Relaxed structures: WRh3Al2

Films of WRh3Al2 were cut with (110) or (101) faces. Each has the bulk's composition, and bare surfaces. Indices refer to the conventional cell of the ordered crystal (P4/mmm). On the tetragonal axes of the simpler crystal in which Al and W aren't told apart, (110) is of the type {110} and (101) is of the type {301}. The in-plane lattice was held at the bulk's, and all atoms relaxed.

The (110) surface of WRh3Al2 (P4/mmm), 12.1 Å film, relaxed in r2SCAN:
36
Lattice="9.9672 0 0 0 4.0521 0 0 0 23.0957" pbc="T T F"
Al 3.358 2.026 6.302
Al 6.609 2.026 6.302
Rh 4.984 0 6.36
Rh 1.786 0 6.597
Rh 8.181 0 6.597
W 0 2.026 6.83
Al 3.467 0 8.391
Al 6.5 0 8.391
Rh 4.984 2.026 8.436
W 0 0 8.588
Rh 1.903 2.026 8.553
Rh 8.064 2.026 8.553
Rh 1.91 0 10.546
Rh 4.984 0 10.499
Rh 8.057 0 10.546
Al 3.471 2.026 10.525
Al 6.497 2.026 10.525
W 0 2.026 10.592
W 0 0 12.504
Rh 1.91 2.026 12.549
Rh 8.057 2.026 12.549
Al 3.471 0 12.571
Al 6.497 0 12.571
Rh 4.984 2.026 12.597
Rh 1.903 0 14.543
Rh 8.064 0 14.543
W 0 2.026 14.508
Rh 4.984 0 14.659
Al 3.467 2.026 14.705
Al 6.5 2.026 14.705
W 0 0 16.265
Rh 1.786 2.026 16.499
Rh 8.181 2.026 16.499
Rh 4.984 2.026 16.736
Al 3.358 0 16.794
Al 6.609 0 16.794

The (110) surface of WRh3Al2 (P4/mmm), 12.1 Å film, relaxed in PBEsol:
36
Lattice="9.9555 0 0 0 4.0382 0 0 0 23.0957" pbc="T T F"
Al 3.352 2.019 6.3
Al 6.604 2.019 6.3
Rh 4.978 0 6.383
Rh 1.772 0 6.615
Rh 8.184 0 6.615
W 0 2.019 6.835
Al 3.458 0 8.403
Al 6.497 0 8.403
Rh 4.978 2.019 8.445
W 0 0 8.604
Rh 1.886 2.019 8.562
Rh 8.07 2.019 8.562
Rh 1.896 0 10.55
Rh 4.978 0 10.503
Rh 8.06 0 10.55
Al 3.463 2.019 10.526
Al 6.492 2.019 10.526
W 0 2.019 10.592
W 0 0 12.504
Rh 1.896 2.019 12.546
Rh 8.06 2.019 12.546
Al 3.463 0 12.57
Al 6.492 0 12.57
Rh 4.978 2.019 12.593
Rh 1.886 0 14.534
Rh 8.07 0 14.534
W 0 2.019 14.492
Rh 4.978 0 14.65
Al 3.458 2.019 14.693
Al 6.497 2.019 14.693
W 0 0 16.261
Rh 1.772 2.019 16.481
Rh 8.184 2.019 16.481
Rh 4.978 2.019 16.713
Al 3.352 0 16.796
Al 6.604 0 16.796

The (101) surface of WRh3Al2 (P4/mmm), 11.0 Å film, relaxed in r2SCAN:
24
Lattice="10.3708 0 0 0 2.8652 0 0 0 23.1213" pbc="T T F"
Al 6.325 0 6.506
Rh 1.175 1.433 6.678
Rh 4.523 1.433 7.344
W 9.651 0 7.739
Al 2.583 0 8.148
Rh 7.457 1.433 8.229
Al 5.478 0 9.163
Rh 0.699 1.433 9.397
Rh 3.567 1.433 10.115
W 8.811 0 10.208
Rh 6.566 1.433 10.991
Al 1.77 0 11.209
Al 4.659 0 11.912
Rh 10.234 1.433 12.131
W 7.989 0 12.913
Rh 2.862 1.433 13.006
Rh 5.73 1.433 13.724
Al 0.951 0 13.958
Rh 9.343 1.433 14.892
Al 3.846 0 14.973
W 7.149 0 15.382
Rh 1.907 1.433 15.777
Rh 5.254 1.433 16.443
Al 0.104 0 16.616

The (101) surface of WRh3Al2 (P4/mmm), 11.0 Å film, relaxed in PBEsol:
24
Lattice="10.3569 0 0 0 2.8554 0 0 0 23.1213" pbc="T T F"
Al 6.337 0 6.516
Rh 1.164 1.428 6.688
Rh 4.527 1.428 7.355
W 9.639 0 7.744
Al 2.582 0 8.144
Rh 7.458 1.428 8.26
Al 5.473 0 9.174
Rh 0.687 1.428 9.404
Rh 3.557 1.428 10.114
W 8.799 0 10.219
Rh 6.568 1.428 10.998
Al 1.767 0 11.21
Al 4.653 0 11.911
Rh 10.21 1.428 12.123
W 7.979 0 12.903
Rh 2.864 1.428 13.007
Rh 5.734 1.428 13.718
Al 0.948 0 13.947
Rh 9.32 1.428 14.862
Al 3.838 0 14.978
W 7.139 0 15.377
Rh 1.894 1.428 15.766
Rh 5.257 1.428 16.433
Al 0.084 0 16.605
